Cubic KFe2S6 from first principles

KFe2S6 was modelled from CsOs2S6 (Fd-3m; itself made from CsOs2O6 by substitution) by replacing Cs by K, then replacing Os by Fe.

Method
PBE: plane-wave DFT (GPAW), gave the structure
MACE-MPA-0: machine-learned potential, relaxed for itself

Computing times, on virtual CPUs of a shared server
Method | k-points | One run
PBE (GPAW) | 5×5×5 | 4.9 min on 8 CPUs
MACE-MPA-0 | n/a | under 1 s on 1 CPU
One run is the wall time to compute the 18-atom cell from scratch, at fixed geometry with those k-points, plus any analysis of its bands, orbitals and charges, which differs between methods.

A machine-learned potential finds that this structure, once disturbed, distorts and gains at least 86 meV per atom. The formation energy's elemental references include the S8 molecule. Bulk KFe2S6 was computed with parallel spins. At its relaxed geometry under PBE, one antiparallel start ends about 45 meV per magnetic atom lower, so the moment, gap and stability given are not the ground state's.

Structure
The crystal is cubic (Fd-3m). Its primitive cell in fractional coordinates:
a, b, c = 8.104, 8.104, 8.104 Å; α, β, γ = 60°, 60°, 60°
S 0.2859 0.7141 0.7141
S 0.5359 0.9641 0.9641
S 0.7141 0.7141 0.2859
S 0.7141 0.2859 0.2859
S 0.9641 0.5359 0.9641
S 0.5359 0.5359 0.9641
S 0.9641 0.9641 0.5359
S 0.9641 0.5359 0.5359
S 0.2859 0.7141 0.2859
S 0.7141 0.2859 0.7141
S 0.5359 0.9641 0.5359
S 0.2859 0.2859 0.7141
K 0.25 0.25 0.25
K 0 0 0
Fe 0.125 0.625 0.625
Fe 0.625 0.625 0.125
Fe 0.625 0.625 0.625
Fe 0.625 0.125 0.625

Stability
At 0 K, MACE-MPA-0 finds a vibration that is very soft or unstable.

Properties
Method | Formation energy (eV/atom) | Spin moment per atom (μB) | Volume per atom (Å³) | Bulk modulus (GPa)
PBE | −0.192 | 0.45 | 20.91 | n/a
MACE-MPA-0 | −0.228 | n/a | 20.14 | 49

It has no band gap in PBE, and the states at the Fermi level are mainly Fe d and S p.